Crystal record: WSnF5 (C2/c)

The starting structure is a calculated one from the Alexandria database (agm005797217).

r2SCAN: meta-GGA DFT (our DFT code), gave the structure
PBEsol: plane-wave DFT (our DFT code), relaxed for itself
PET-MAD-S 1.6: machine-learned potential, relaxed for itself

Computing times, on virtual CPUs of a shared AMD EPYC server
Method | k-points | One run
r2SCAN (our DFT code) | 5×5×3 | 43 s on 1 CPU
r2SCAN (GPAW) | 5×5×3 | not given
PBEsol (our DFT code) | 5×5×3 | 28 s on 1 CPU
TASK (VASP) | 5×5×3 | not given
r2SCAN+SOC (our DFT code) | 5×5×3 | 69 s on 2 CPUs
PET-MAD-S 1.6 | n/a | under 1 s on 1 CPU
One run is the wall time to compute the 14-atom cell from scratch, at fixed geometry with those k-points, plus any analysis of its bands, orbitals and charges, which differs between methods.

The crystal is monoclinic (C2/c). Its primitive cell in extended XYZ format, in Å:
14
Lattice="4.4447 -3.1414 -0.0491 4.4447 3.1414 -0.0491 -2.8902 0 7.6539" pbc="T T T"
F 3.722 -2.782 1.864
F 2.277 2.782 5.691
F 4.806 -1.195 0.46
F 1.194 1.195 7.096
F 2.639 -1.195 3.269
F 3.36 1.195 4.287
F 0.394 0.316 4.388
F 5.605 -0.316 3.168
F 4.16 0.316 6.995
F 1.839 -0.316 0.561
Sn 3.722 0.435 1.864
Sn 2.277 -0.435 5.691
W 0 0 0
W -1.445 0 3.827

Sn has 6 F at 2.41 to 2.56 Å; W has 6 F at 1.95 to 2.08 Å.

At 0 K, PBEsol finds it unstable, with imaginary vibration at the zone centre (down to 93i cm⁻¹).

Property | r2SCAN | PBEsol | PET-MAD-S 1.6
Formation energy (eV/atom) | −2.065 | −1.916 | −2.110
Volume per atom (Å³) | 15.20 | 15.13 | 14.75
Bulk modulus (GPa) | n/a | 31 | n/a
Shear modulus (GPa) | n/a | 18 | n/a
Debye temperature from elasticity (K) | n/a | 226 | n/a
Highest TO phonon at Γ (cm⁻¹) | n/a | 548 | 535

It has no band gap in r2SCAN. The hybrid HSEsol in our DFT code has no result, as its electronic state failed the program's own checks. The hybrid HSE06 in the program VASP has no result, as it failed a test of convergence.